Relaxed structures from a DFT study of Sr on Ti's site in TiO2 (P42/mnm)

They can include metastable forms and reference structures, such as a clean host or a free molecule. Learned potentials proposed many of the starting structures, and made any amorphous part.

A periodic cell (O52SrTi25, charge -2), relaxed in HSE06:
78
Lattice="9.1927 0 -2.9531 0 4.5963 -8.8593 4.5963 9.1927 0" pbc="T T T"
Ti 11.457 11.406 -10.351
Ti 6.875 6.871 -10.316
O 10.079 8.267 -10.304
O 8.273 10.042 -10.337
O 10.074 12.877 -10.303
O 8.168 5.601 -9.908
Ti 4.601 4.647 -8.854
O 1.654 6.119 -8.858
O 3.27 7.884 -8.856
Ti 4.658 9.197 -8.872
O 5.977 10.676 -8.856
O 7.737 12.441 -8.861
O 12.349 12.361 -8.862
Ti 9.188 4.576 -8.766
O 10.626 6.012 -8.848
O 5.908 6.056 -8.806
O 7.739 7.846 -8.807
Ti 9.121 9.199 -8.837
O 10.549 10.573 -8.842
O 12.89 10.105 -7.481
O 5.47 3.713 -7.414
Ti 6.942 6.878 -7.354
Ti 11.447 6.894 -7.394
Ti 2.325 6.97 -7.379
O 5.511 8.335 -7.399
O 10.076 8.288 -7.371
O 3.707 10.095 -7.382
O 8.285 10.075 -7.374
Ti 11.481 11.493 -7.419
Ti 6.864 11.573 -7.361
O 3.714 5.497 -7.344
O 8.293 5.508 -7.286
O 0.96 3.632 -7.091
O 7.721 3.251 -5.957
O 3.255 3.168 -5.874
Ti 9.189 4.542 -5.857
Ti 4.573 4.572 -5.921
O 6.006 5.998 -5.9
O 10.578 5.967 -5.922
O 3.218 7.803 -5.878
O 7.788 7.785 -5.894
Ti 4.622 9.196 -5.938
Ti 9.197 9.228 -5.905
O 6.055 10.563 -5.867
O 10.505 10.638 -5.95
O 12.773 10.199 -4.851
Ti 6.87 2.298 -4.464
Ti 11.481 6.841 -4.452
O 5.508 8.283 -4.498
O 10.095 8.283 -4.458
Ti 2.307 2.246 -4.402
O 5.508 3.71 -4.428
O 10.089 3.663 -4.422
O 8.279 5.442 -4.398
O 3.713 5.49 -4.435
Ti 6.875 6.87 -4.442
O 8.328 10.074 -4.397
O 0.895 3.669 -4.344
Sr 9.063 0.153 -2.95
O 6.096 1.326 -2.951
O 7.84 3.061 -2.952
O 3.244 3.211 -2.972
Ti 4.594 4.623 -2.981
O 10.527 5.901 -2.951
O 6.028 5.971 -2.981
O 12.215 7.605 -2.955
O 7.857 7.747 -2.98
O 3.176 7.754 -2.962
Ti 4.566 9.181 -3.038
O 1.46 1.407 -2.948
Ti 9.162 4.587 -2.919
Ti 9.21 9.109 -2.95
O 5.561 8.234 -1.759
O 3.754 0.911 -1.521
Ti 2.368 2.342 -1.468
O 5.521 3.731 -1.48
O 3.715 5.496 -1.505
Ti 6.834 6.971 -1.483

A periodic cell (O52SrTi25, charge -1, net moment 1 μB), relaxed in HSE06:
78
Lattice="9.1927 0 -2.9531 0 4.5963 -8.8593 4.5963 9.1927 0" pbc="T T T"
Ti 11.466 11.387 -10.388
Ti 6.868 6.905 -10.284
O 10.068 8.255 -10.307
O 8.271 10.038 -10.333
O 10.082 12.864 -10.3
O 8.158 5.605 -9.867
Ti 4.644 4.611 -8.853
O 1.66 6.094 -8.862
O 3.268 7.868 -8.852
Ti 4.65 9.181 -8.872
O 5.976 10.671 -8.856
O 7.754 12.428 -8.858
Ti 9.134 4.528 -8.777
O 5.906 6.046 -8.789
O 10.631 6.021 -8.827
O 7.731 7.834 -8.788
Ti 9.066 9.187 -8.841
O 10.539 10.554 -8.847
O 12.342 12.333 -8.848
O 12.878 10.082 -7.502
Ti 11.444 11.376 -7.474
O 5.508 3.71 -7.379
Ti 2.311 6.926 -7.373
Ti 11.475 6.956 -7.442
O 5.515 8.327 -7.402
O 10.078 8.291 -7.368
O 3.709 10.085 -7.386
O 8.271 10.068 -7.374
Ti 6.828 11.607 -7.366
O 3.717 5.483 -7.347
Ti 6.932 6.835 -7.323
O 8.264 5.443 -7.242
O 0.924 3.664 -7.146
Ti 4.662 9.206 -5.957
O 3.244 3.178 -5.884
O 7.779 3.184 -5.902
Ti 4.549 4.577 -5.931
Ti 9.341 4.607 -5.86
O 5.99 6.009 -5.881
O 10.606 5.978 -5.919
O 3.228 7.8 -5.889
O 7.788 7.768 -5.889
Ti 9.168 9.214 -5.922
O 6.049 10.579 -5.875
O 10.485 10.627 -5.942
O 8.224 1.227 -4.96
Ti 11.488 6.896 -4.452
O 5.515 8.303 -4.488
Ti 2.326 2.252 -4.396
Ti 6.75 2.302 -4.417
O 5.513 3.723 -4.433
O 10.107 3.66 -4.405
O 8.284 5.426 -4.406
O 3.713 5.507 -4.426
Ti 6.93 6.801 -4.423
O 10.094 8.277 -4.449
O 8.337 10.073 -4.394
O 0.914 3.668 -4.347
Ti 4.642 9.173 -3.074
Sr 8.954 0.273 -2.996
O 1.489 1.4 -2.957
O 3.253 3.214 -2.975
Ti 4.557 4.665 -2.969
O 10.531 5.912 -2.953
O 6.025 5.98 -2.971
O 7.851 7.745 -2.969
O 6.123 1.293 -2.943
O 7.822 3.068 -2.918
Ti 9.174 4.547 -2.905
O 12.247 7.612 -2.95
O 3.181 7.816 -2.932
Ti 9.183 9.086 -2.95
O 5.543 8.263 -1.725
O 3.776 0.905 -1.512
Ti 2.411 2.319 -1.457
O 5.512 3.725 -1.478
O 3.712 5.498 -1.503
Ti 6.811 6.981 -1.46

A periodic cell (O52SrTi25), relaxed in DD-RSH-CAM:
78
Lattice="9.1927 0 -2.9531 0 4.5963 -8.8593 4.5963 9.1927 0" pbc="T T T"
Ti 6.875 6.96 -10.259
O 10.067 8.181 -10.309
O 8.289 10.039 -10.313
Ti 11.453 11.382 -10.3
O 10.098 12.864 -10.31
O 8.182 5.693 -9.818
Ti 4.645 4.677 -8.878
O 3.034 7.594 -8.864
Ti 4.683 9.306 -8.874
O 5.949 10.681 -8.886
O 12.343 12.345 -8.879
O 7.801 12.388 -8.868
Ti 9.252 4.67 -8.761
O 10.662 6.021 -8.802
O 5.917 6.058 -8.779
O 7.702 7.888 -8.779
Ti 9.172 9.135 -8.764
O 10.556 10.551 -8.828
O 12.893 10.114 -7.487
O 5.481 3.747 -7.41
O 3.665 5.478 -7.366
O 5.462 8.311 -7.411
O 3.673 10.009 -7.39
O 8.307 10.053 -7.379
Ti 11.463 11.548 -7.436
Ti 6.83 11.679 -7.38
O 8.294 5.526 -7.263
Ti 6.919 6.872 -7.317
O 10.09 8.275 -7.348
O 0.948 3.722 -7.162
Ti 11.46 6.878 -7.232
Ti 2.453 7.027 -7.162
O 7.691 3.277 -5.967
O 3.255 3.197 -5.93
Ti 4.571 4.589 -5.917
O 5.989 6.015 -5.881
O 10.585 5.956 -5.9
O 7.764 7.787 -5.867
Ti 4.742 9.255 -5.948
Ti 9.162 9.295 -5.894
O 6.05 10.597 -5.945
O 10.488 10.672 -5.944
Ti 9.091 4.531 -5.848
O 3.243 7.813 -5.825
O 12.755 10.285 -4.887
Ti 6.8 2.316 -4.464
O 5.508 8.303 -4.48
O 10.123 8.274 -4.457
Ti 2.287 2.342 -4.423
O 10.046 3.583 -4.407
O 0.892 3.717 -4.36
O 5.486 3.743 -4.404
O 8.27 5.411 -4.376
O 3.71 5.487 -4.41
Ti 11.385 6.814 -4.359
Ti 6.879 6.929 -4.428
O 8.35 10.072 -4.403
O 1.411 1.441 -3.141
Ti 4.501 9.284 -3.079
O 6.165 1.306 -2.958
O 3.22 3.167 -2.987
Ti 9.229 4.457 -2.957
Ti 4.613 4.695 -2.953
O 7.869 7.731 -2.971
Ti 9.276 9.139 -2.96
Sr 8.751 0.219 -2.909
O 7.8 3.087 -2.918
O 10.494 5.88 -2.932
O 5.96 6.09 -2.883
O 12.259 7.488 -2.936
O 3.241 7.745 -2.895
O 3.909 0.954 -1.579
Ti 2.401 2.248 -1.582
O 5.8 8.721 -1.568
O 5.473 3.725 -1.463
O 3.65 5.401 -1.469
Ti 7.105 6.833 -1.475
O 1.618 0.665 -0.84

A periodic cell (O52SrTi25, charge -2), relaxed in DD-RSH-CAM:
78
Lattice="9.1927 0 -2.9531 0 4.5963 -8.8593 4.5963 9.1927 0" pbc="T T T"
Ti 6.884 6.866 -10.313
O 10.079 8.275 -10.304
O 8.28 10.038 -10.332
Ti 11.451 11.406 -10.347
O 10.063 12.879 -10.305
O 8.176 5.598 -9.924
Ti 4.599 4.644 -8.853
O 1.648 6.149 -8.858
O 3.27 7.883 -8.857
Ti 4.649 9.201 -8.874
O 5.979 10.68 -8.857
O 7.732 12.437 -8.86
O 12.341 12.36 -8.86
Ti 9.184 4.583 -8.77
O 10.628 6.019 -8.846
O 5.916 6.053 -8.808
O 7.739 7.84 -8.807
Ti 9.125 9.196 -8.836
O 10.549 10.574 -8.839
O 12.893 10.103 -7.475
O 5.466 3.714 -7.41
Ti 6.935 6.881 -7.355
Ti 11.452 6.896 -7.394
Ti 2.329 6.972 -7.372
O 5.507 8.34 -7.399
O 10.075 8.289 -7.37
O 3.707 10.094 -7.381
O 8.29 10.071 -7.374
Ti 11.48 11.495 -7.42
Ti 6.864 11.567 -7.355
O 3.716 5.494 -7.347
O 8.291 5.505 -7.29
O 0.967 3.625 -7.067
O 7.72 3.242 -5.953
O 3.255 3.166 -5.874
Ti 9.183 4.549 -5.863
Ti 4.573 4.572 -5.915
O 6.008 6.002 -5.901
O 10.578 5.97 -5.926
O 3.218 7.806 -5.877
O 7.784 7.782 -5.898
Ti 4.623 9.198 -5.935
Ti 9.198 9.226 -5.907
O 6.06 10.563 -5.865
O 10.513 10.634 -5.947
O 12.78 10.194 -4.838
Ti 6.879 2.288 -4.465
Ti 11.472 6.837 -4.453
O 5.504 8.285 -4.502
O 10.086 8.287 -4.455
Ti 2.307 2.253 -4.397
O 5.505 3.71 -4.431
O 10.087 3.674 -4.425
O 8.283 5.441 -4.402
O 3.718 5.488 -4.434
Ti 6.879 6.873 -4.445
O 8.329 10.072 -4.402
O 0.89 3.677 -4.345
O 7.827 3.075 -2.951
O 3.244 3.212 -2.974
Ti 4.603 4.617 -2.98
O 6.036 5.968 -2.986
O 12.194 7.598 -2.955
O 7.855 7.745 -2.983
O 3.169 7.755 -2.961
Ti 9.205 9.117 -2.95
Ti 4.566 9.181 -3.039
Sr 9.097 0.109 -2.949
O 6.083 1.339 -2.95
O 1.461 1.417 -2.949
Ti 9.164 4.585 -2.92
O 10.525 5.901 -2.95
O 5.569 8.225 -1.784
O 3.751 0.908 -1.514
Ti 2.368 2.347 -1.472
O 5.517 3.734 -1.478
O 3.716 5.494 -1.508
Ti 6.839 6.966 -1.49

A periodic cell (O52SrTi25, charge -1, net moment 1 μB), relaxed in DD-RSH-CAM:
78
Lattice="9.1927 0 -2.9531 0 4.5963 -8.8593 4.5963 9.1927 0" pbc="T T T"
Ti 11.456 11.381 -10.403
Ti 6.877 6.894 -10.275
O 10.068 8.259 -10.315
O 8.275 10.028 -10.336
O 10.07 12.866 -10.306
O 8.159 5.595 -9.879
Ti 4.632 4.615 -8.851
O 1.662 6.128 -8.862
O 3.278 7.876 -8.859
Ti 4.642 9.191 -8.873
O 10.531 10.55 -8.864
O 5.975 10.68 -8.855
O 7.741 12.431 -8.855
Ti 9.111 4.516 -8.764
O 5.911 6.042 -8.789
O 10.642 6.035 -8.837
O 7.728 7.828 -8.793
Ti 9.059 9.169 -8.848
O 12.327 12.327 -8.85
Ti 11.491 6.959 -7.45
O 12.875 10.1 -7.491
Ti 11.408 11.362 -7.495
O 5.505 3.703 -7.384
Ti 2.322 6.93 -7.37
O 5.511 8.336 -7.395
O 10.078 8.291 -7.372
O 3.705 10.091 -7.388
O 8.281 10.059 -7.377
Ti 6.833 11.597 -7.359
O 3.723 5.476 -7.346
Ti 6.914 6.841 -7.319
O 8.274 5.461 -7.249
O 0.939 3.648 -7.098
O 3.246 3.175 -5.879
O 7.76 3.227 -5.916
Ti 4.557 4.56 -5.918
Ti 9.354 4.654 -5.861
O 6 6.007 -5.883
O 10.616 5.993 -5.924
O 3.228 7.811 -5.889
O 7.785 7.767 -5.891
Ti 4.668 9.215 -5.946
Ti 9.172 9.211 -5.922
O 6.052 10.58 -5.867
O 10.491 10.621 -5.946
O 12.796 10.359 -4.909
Ti 11.501 6.9 -4.461
O 5.5 8.313 -4.489
Ti 6.774 2.247 -4.401
Ti 2.328 2.258 -4.39
O 5.521 3.706 -4.44
O 10.101 3.676 -4.419
O 8.286 5.44 -4.409
O 3.728 5.494 -4.428
Ti 6.923 6.82 -4.424
O 10.092 8.282 -4.447
O 8.331 10.068 -4.398
O 0.9 3.677 -4.331
Ti 4.618 9.203 -3.057
Sr 9.022 0.224 -2.971
O 1.486 1.414 -2.952
O 3.257 3.214 -2.977
Ti 4.591 4.646 -2.972
O 10.529 5.909 -2.96
O 6.03 5.979 -2.977
O 12.23 7.614 -2.955
O 7.846 7.746 -2.973
O 6.097 1.307 -2.931
O 7.812 3.063 -2.923
Ti 9.17 4.546 -2.913
O 3.183 7.804 -2.943
Ti 9.175 9.086 -2.947
O 5.555 8.253 -1.756
O 3.765 0.901 -1.506
Ti 2.415 2.335 -1.458
O 5.514 3.726 -1.471
O 3.724 5.501 -1.513
Ti 6.812 6.977 -1.466

A periodic cell (O52SrTi25), relaxed in r2SCAN:
78
Lattice="9.1927 0 -2.9531 0 4.5963 -8.8593 4.5963 9.1927 0" pbc="T T T"
Ti 6.853 6.965 -10.265
O 10.068 8.168 -10.311
O 8.277 10.038 -10.331
Ti 11.463 11.404 -10.305
O 10.121 12.868 -10.311
O 8.165 5.706 -9.79
Ti 4.625 4.671 -8.887
O 3.087 7.641 -8.858
Ti 4.629 9.248 -8.863
O 5.926 10.655 -8.889
O 7.827 12.385 -8.876
O 12.374 12.36 -8.882
Ti 9.246 4.642 -8.759
O 10.655 6.011 -8.81
O 5.903 6.06 -8.775
O 7.692 7.911 -8.782
Ti 9.166 9.161 -8.789
O 10.543 10.553 -8.836
O 12.882 10.121 -7.486
O 5.491 3.748 -7.423
O 3.639 5.485 -7.373
O 5.466 8.288 -7.405
O 10.091 8.274 -7.355
O 3.643 9.999 -7.378
O 8.28 10.079 -7.384
Ti 11.47 11.537 -7.427
Ti 6.834 11.649 -7.399
Ti 6.921 6.877 -7.327
O 0.952 3.723 -7.184
O 8.293 5.537 -7.25
Ti 11.453 6.883 -7.243
Ti 2.46 7.025 -7.165
O 7.694 3.292 -5.967
O 10.48 10.671 -5.954
O 3.262 3.19 -5.933
Ti 4.582 4.593 -5.926
O 10.571 5.947 -5.89
O 5.976 6.004 -5.879
O 7.776 7.806 -5.863
Ti 4.726 9.245 -5.942
Ti 9.151 9.277 -5.905
O 6.036 10.594 -5.941
Ti 9.12 4.542 -5.849
O 3.249 7.818 -5.802
O 12.763 10.3 -4.914
Ti 6.792 2.328 -4.469
O 5.523 8.296 -4.482
O 10.146 8.28 -4.473
Ti 2.3 2.329 -4.436
O 10.065 3.569 -4.403
O 0.904 3.688 -4.35
O 5.492 3.744 -4.401
O 8.248 5.423 -4.369
O 3.686 5.491 -4.426
Ti 11.407 6.819 -4.351
Ti 6.889 6.908 -4.417
O 8.344 10.089 -4.402
O 1.431 1.405 -3.107
Ti 4.526 9.258 -3.077
O 6.185 1.277 -2.966
O 3.225 3.184 -2.994
Ti 4.583 4.688 -2.956
O 7.879 7.743 -2.967
Ti 9.279 9.14 -2.972
Sr 8.744 0.286 -2.909
O 7.818 3.085 -2.927
Ti 9.215 4.469 -2.946
O 10.484 5.904 -2.93
O 5.919 6.106 -2.876
O 12.334 7.501 -2.936
O 3.268 7.74 -2.891
O 3.922 0.989 -1.597
Ti 2.402 2.262 -1.575
O 5.467 3.712 -1.476
O 3.615 5.391 -1.468
Ti 7.051 6.846 -1.471
O 5.802 8.669 -1.513
O 1.663 0.642 -0.778
